Relaxed structures: Li2ZrTeO6

In Li2ZrTeO6, one Li atom in 8 (site 2 of 2) was replaced by Mn or Cd. All runs used one cell of 40 atoms, in which the atoms and the lattice relaxed.

Mn substituting for Li (site 2 of 2) in Li2ZrTeO6 (R3), 1 in 8, spin-polarized, relaxed in PBE (VASP):
{"group": "R3", "cell": {"a": 10.545, "c": 14.11}, "sites": [["Li", "3a", 0, 0, 0.2789], ["Li", "9b", 0.0005, 0.4987, 0.2706], ["Li", "9b", 0.1676, 0.336, 0.117], ["Mn", "3a", 0, 0, 0.7831], ["O", "9b", 0.0102, 0.1925, 0.744], ["O", "9b", 0.0103, 0.6537, 0.4103], ["O", "9b", 0.0132, 0.1544, 0.4128], ["O", "9b", 0.0198, 0.854, 0.9016], ["O", "9b", 0.0211, 0.354, 0.906], ["O", "9b", 0.15, 0.667, 0.9057], ["O", "9b", 0.164, 0.1454, 0.5731], ["O", "9b", 0.1756, 0.0196, 0.0774], ["Te", "3a", 0, 0, 0.4982], ["Te", "9b", 0.169, 0.3389, 0.8303], ["Zr", "3a", 0, 0, 0.0024], ["Zr", "9b", 0.0039, 0.5042, 0.9996]]}

Cd substituting for Li (site 2 of 2) in Li2ZrTeO6 (R3), 1 in 8, relaxed in PBE (VASP):
{"group": "R3", "cell": {"a": 10.629, "c": 14.07}, "sites": [["Cd", "3a", 0, 0, 0.7682], ["Li", "3a", 0, 0, 0.2778], ["Li", "9b", 0.0021, 0.4967, 0.2732], ["Li", "9b", 0.164, 0.3341, 0.1149], ["O", "9b", 0.0111, 0.6891, 0.7458], ["O", "9b", 0.0131, 0.1541, 0.4143], ["O", "9b", 0.0141, 0.2079, 0.7406], ["O", "9b", 0.0237, 0.853, 0.9025], ["O", "9b", 0.0248, 0.3578, 0.905], ["O", "9b", 0.1519, 0.6674, 0.9063], ["O", "9b", 0.1636, 0.1444, 0.5777], ["O", "9b", 0.173, 0.022, 0.0772], ["Te", "3a", 0, 0, 0.5005], ["Te", "9b", 0.1705, 0.8291, 0.8303], ["Zr", "3a", 0, 0, 0.9993], ["Zr", "9b", 0.0081, 0.5069, 0.9997]]}
